Relaxed structures: Ti8Al2CN5

The amount of Ga in Ti8Al2CN5 was varied, by putting it in place of one Al atom in cells of 48 and 32 atoms. In each cell the atoms and the lattice relaxed.

Ti8Al2CN5 (P-3m1), relaxed in PBEsol:
{"group": "P-3m1", "cell": {"a": 2.975, "c": 23.269}, "sites": [["Al", "2d", "1/3", "2/3", 0.2506], ["C", "1a", 0, 0, 0], ["N", "1b", 0, 0, 0.5], ["N", "2d", "1/3", "2/3", 0.6052], ["N", "2d", "1/3", "2/3", 0.8928], ["Ti", "2c", 0, 0, 0.1554], ["Ti", "2c", 0, 0, 0.3466], ["Ti", "2d", "1/3", "2/3", 0.0531], ["Ti", "2d", "1/3", "2/3", 0.4465]]}

Ti8Al2CN5 (P-3m1), relaxed in HSE06:
{"group": "P-3m1", "cell": {"a": 2.976, "c": 23.285}, "sites": [["Al", "2d", "1/3", "2/3", 0.2506], ["C", "1a", 0, 0, 0], ["N", "1b", 0, 0, 0.5], ["N", "2d", "1/3", "2/3", 0.6049], ["N", "2d", "1/3", "2/3", 0.8933], ["Ti", "2c", 0, 0, 0.1558], ["Ti", "2c", 0, 0, 0.3463], ["Ti", "2d", "1/3", "2/3", 0.0533], ["Ti", "2d", "1/3", "2/3", 0.4462]]}

Ga substituting for Al in Ti8Al2CN5 (P-3m1), 16.7% Ga, relaxed in r2SCAN:
{"group": "P31m", "cell": {"a": 5.183, "c": 23.376}, "sites": [["Al", "2b", "1/3", "2/3", 0.2506], ["Al", "3c", 0, 0.6667, 0.7494], ["C", "3c", 0, 0.3333, 0.0005], ["Ga", "1a", 0, 0, 0.2506], ["N", "1a", 0, 0, 0.6047], ["N", "1a", 0, 0, 0.8932], ["N", "2b", "1/3", "2/3", 0.6047], ["N", "2b", "1/3", "2/3", 0.8932], ["N", "3c", 0, 0.3332, 0.4995], ["N", "3c", 0, 0.6663, 0.1078], ["N", "3c", 0, 0.6663, 0.3943], ["Ti", "1a", 0, 0, 0.0537], ["Ti", "1a", 0, 0, 0.4458], ["Ti", "2b", "1/3", "2/3", 0.0537], ["Ti", "2b", "1/3", "2/3", 0.4458], ["Ti", "3c", 0, 0.3325, 0.1566], ["Ti", "3c", 0, 0.3327, 0.3455], ["Ti", "3c", 0, 0.3333, 0.8443], ["Ti", "3c", 0, 0.3333, 0.6536], ["Ti", "3c", 0, 0.6667, 0.5533], ["Ti", "3c", 0, 0.6667, 0.9473]]}

Ga substituting for Al in Ti8Al2CN5 (P-3m1), 16.7% Ga, relaxed in PBEsol:
{"group": "P31m", "cell": {"a": 5.154, "c": 23.221}, "sites": [["Al", "2b", "1/3", "2/3", 0.2506], ["Al", "3c", 0, 0.3333, 0.7494], ["C", "3c", 0, 0.6667, 0.0005], ["Ga", "1a", 0, 0, 0.2506], ["N", "1a", 0, 0, 0.6049], ["N", "1a", 0, 0, 0.8931], ["N", "2b", "1/3", "2/3", 0.6049], ["N", "2b", "1/3", "2/3", 0.8931], ["N", "3c", 0, 0.3337, 0.1079], ["N", "3c", 0, 0.3337, 0.3941], ["N", "3c", 0, 0.6668, 0.4995], ["Ti", "1a", 0, 0, 0.0537], ["Ti", "1a", 0, 0, 0.4459], ["Ti", "2b", "1/3", "2/3", 0.0537], ["Ti", "2b", "1/3", "2/3", 0.4459], ["Ti", "3c", 0, 0.3333, 0.9472], ["Ti", "3c", 0, 0.3333, 0.5531], ["Ti", "3c", 0, 0.6667, 0.6532], ["Ti", "3c", 0, 0.6667, 0.8447], ["Ti", "3c", 0, 0.6674, 0.3459], ["Ti", "3c", 0, 0.6675, 0.1562]]}

Ga substituting for Al in Ti8Al2CN5 (P-3m1), 16.7% Ga, relaxed in HSE06:
{"group": "P31m", "cell": {"a": 5.155, "c": 23.253}, "sites": [["Al", "2b", "1/3", "2/3", 0.7495], ["Al", "3c", 0, 0.6667, 0.2505], ["C", "3c", 0, 0.3333, 0.9996], ["Ga", "1a", 0, 0, 0.7495], ["N", "1a", 0, 0, 0.1065], ["N", "1a", 0, 0, 0.3953], ["N", "2b", "1/3", "2/3", 0.1065], ["N", "2b", "1/3", "2/3", 0.3954], ["N", "3c", 0, 0.3332, 0.5004], ["N", "3c", 0, 0.6664, 0.8927], ["N", "3c", 0, 0.6664, 0.6054], ["Ti", "1a", 0, 0, 0.5543], ["Ti", "1a", 0, 0, 0.9462], ["Ti", "2b", "1/3", "2/3", 0.5543], ["Ti", "2b", "1/3", "2/3", 0.9463], ["Ti", "3c", 0, 0.3327, 0.8437], ["Ti", "3c", 0, 0.3328, 0.6543], ["Ti", "3c", 0, 0.3333, 0.1556], ["Ti", "3c", 0, 0.3334, 0.3463], ["Ti", "3c", 0, 0.6667, 0.4465], ["Ti", "3c", 0, 0.6667, 0.053]]}

Ga substituting for Al in Ti8Al2CN5 (P-3m1), 25% Ga, relaxed in r2SCAN:
32
Lattice="2.9937 0 0 -1.4969 2.5926 0 0 0 46.6805" pbc="T T T"
C 0 0 0.018
Ti 0 1.728 1.26
N 1.497 0.864 2.525
Ti 0 0 3.666
Al 0 1.728 5.885
Ti 0 0 8.123
N 1.497 0.864 9.267
Ti 0 1.728 10.468
N 0 0 11.723
Ti 1.497 0.864 12.979
N 0 1.728 14.183
Ti 0 0 15.317
Ga 1.497 0.864 17.49
Ti 0 0 19.644
N 0 1.728 20.777
Ti 1.497 0.864 22.045
C 0 0 23.287
Ti 0 1.728 24.529
N 1.497 0.864 25.794
Ti 0 0 26.935
Al 0 1.728 29.154
Ti 0 0 31.393
N 1.497 0.864 32.536
Ti 0 1.728 33.737
N 0 0 34.993
Ti 1.497 0.864 36.248
N 0 1.728 37.449
Ti 0 0 38.593
Al 1.497 0.864 40.831
Ti 0 0 43.05
N 0 1.728 44.191
Ti 1.497 0.864 45.456

Ga substituting for Al in Ti8Al2CN5 (P-3m1), 25% Ga, relaxed in PBEsol:
32
Lattice="2.9768 0 0 -1.4884 2.578 0 0 0 46.3667" pbc="T T T"
C 0 0 0.018
Ti 0 1.719 1.252
N 1.488 0.859 2.511
Ti 0 0 3.631
Al 0 1.719 5.845
Ti 0 0 8.079
N 1.488 0.859 9.199
Ti 0 1.719 10.401
N 0 0 11.644
Ti 1.488 0.859 12.889
N 0 1.719 14.092
Ti 0 0 15.205
Ga 1.488 0.859 17.373
Ti 0 0 19.52
N 0 1.719 20.636
Ti 1.488 0.859 21.896
C 0 0 23.13
Ti 0 1.719 24.365
N 1.488 0.859 25.623
Ti 0 0 26.744
Al 0 1.719 28.958
Ti 0 0 31.192
N 1.488 0.859 32.312
Ti 0 1.719 33.514
N 0 0 34.758
Ti 1.488 0.859 36.001
N 0 1.719 37.203
Ti 0 0 38.323
Al 1.488 0.859 40.557
Ti 0 0 42.771
N 0 1.719 43.892
Ti 1.488 0.859 45.15

Ga substituting for Al in Ti8Al2CN5 (P-3m1), 25% Ga, relaxed in HSE06:
32
Lattice="2.9775 0 0 -1.4888 2.5786 0 0 0 46.4585" pbc="T T T"
C 0 0 0.014
Ti 0 1.719 1.255
N 1.489 0.86 2.5
Ti 0 0 3.642
Al 0 1.719 5.848
Ti 0 0 8.075
N 1.489 0.86 9.215
Ti 0 1.719 10.403
N 0 0 11.655
Ti 1.489 0.86 12.91
N 0 1.719 14.101
Ti 0 0 15.229
Ga 1.489 0.86 17.408
Ti 0 0 19.566
N 0 1.719 20.699
Ti 1.489 0.86 21.948
C 0 0 23.188
Ti 0 1.719 24.428
N 1.489 0.86 25.673
Ti 0 0 26.815
Al 0 1.719 29.022
Ti 0 0 31.25
N 1.489 0.86 32.389
Ti 0 1.719 33.577
N 0 0 34.83
Ti 1.489 0.86 36.083
N 0 1.719 37.272
Ti 0 0 38.41
Al 1.489 0.86 40.638
Ti 0 0 42.845
N 0 1.719 43.987
Ti 1.489 0.86 45.232
